Relaxed structures: MnPd2PtNi4

In MnPd2PtNi4, every Mn atom was replaced by Cr or Co. Each began in the structure of MnPd2PtNi4, and the atoms and the lattice relaxed within its symmetry.

CrPd2PtNi4 (P4/mmm), spin-polarized, not the ground state, relaxed in LDA (doubtful):
{"group": "P4/mmm", "cell": {"a": 3.674, "c": 7.018}, "sites": [["Cr", "1c", 0.5, 0.5, 0], ["Ni", "4i", 0, 0.5, 0.2397], ["Pd", "1a", 0, 0, 0], ["Pd", "1b", 0, 0, 0.5], ["Pt", "1d", 0.5, 0.5, 0.5]]}

CrPd2PtNi4 (P4/mmm), spin-polarized, not the ground state, relaxed in r2SCAN (doubtful):
{"group": "P4/mmm", "cell": {"a": 3.752, "c": 7.24}, "sites": [["Cr", "1c", 0.5, 0.5, 0], ["Ni", "4i", 0, 0.5, 0.2482], ["Pd", "1a", 0, 0, 0], ["Pd", "1b", 0, 0, 0.5], ["Pt", "1d", 0.5, 0.5, 0.5]]}

CoPd2PtNi4 (P4/mmm), spin-polarized, relaxed in LDA (doubtful):
{"group": "P4/mmm", "cell": {"a": 3.669, "c": 7.022}, "sites": [["Co", "1c", 0.5, 0.5, 0], ["Ni", "4i", 0, 0.5, 0.2408], ["Pd", "1a", 0, 0, 0], ["Pd", "1b", 0, 0, 0.5], ["Pt", "1d", 0.5, 0.5, 0.5]]}

CoPd2PtNi4 (P4/mmm), spin-polarized, relaxed in r2SCAN (doubtful):
{"group": "P4/mmm", "cell": {"a": 3.764, "c": 7.036}, "sites": [["Co", "1c", 0.5, 0.5, 0], ["Ni", "4i", 0, 0.5, 0.2412], ["Pd", "1a", 0, 0, 0], ["Pd", "1b", 0, 0, 0.5], ["Pt", "1d", 0.5, 0.5, 0.5]]}
